Relaxed structures: BaO

In BaO, every Ba atom was replaced by Ca or Sr. Each began in the structure of BaO, and the atoms and the lattice relaxed within its symmetry.

BaO (P42/mnm), relaxed in HSE06:
{"group": "P4_2/mnm", "cell": {"a": 7.08, "c": 4.329}, "sites": [["Ba", "4f", 0.1867, 0.1867, 0], ["O", "4g", 0.1767, 0.8233, 0]]}

CaO (P42/mnm), relaxed in HSE06:
{"group": "P4_2/mnm", "cell": {"a": 6.242, "c": 3.778}, "sites": [["Ca", "4f", 0.183, 0.183, 0], ["O", "4g", 0.1806, 0.8194, 0]]}

CaO (P42/mnm), relaxed in PBEsol:
{"group": "P4_2/mnm", "cell": {"a": 6.173, "c": 3.777}, "sites": [["Ca", "4f", 0.1841, 0.1841, 0], ["O", "4g", 0.1807, 0.8193, 0]]}

SrO (P42/mnm), relaxed in HSE06:
{"group": "P4_2/mnm", "cell": {"a": 6.671, "c": 4.055}, "sites": [["O", "4g", 0.1792, 0.8208, 0], ["Sr", "4f", 0.1843, 0.1843, 0]]}

SrO (P42/mnm), relaxed in PBEsol:
{"group": "P4_2/mnm", "cell": {"a": 6.593, "c": 4.063}, "sites": [["O", "4g", 0.1793, 0.8207, 0], ["Sr", "4f", 0.1857, 0.1857, 0]]}

SrO (P42/mnm), held on the lattice of BaO, relaxed in HSE06:
{"group": "P4_2/mnm", "cell": {"a": 7.08, "c": 4.328}, "sites": [["O", "4g", 0.1764, 0.8236, 0], ["Sr", "4f", 0.1805, 0.1805, 0]]}

SrO (P42/mnm), held on the lattice of BaO, relaxed in PBEsol:
{"group": "P4_2/mnm", "cell": {"a": 6.957, "c": 4.358}, "sites": [["O", "4g", 0.1768, 0.8232, 0], ["Sr", "4f", 0.1823, 0.1823, 0]]}
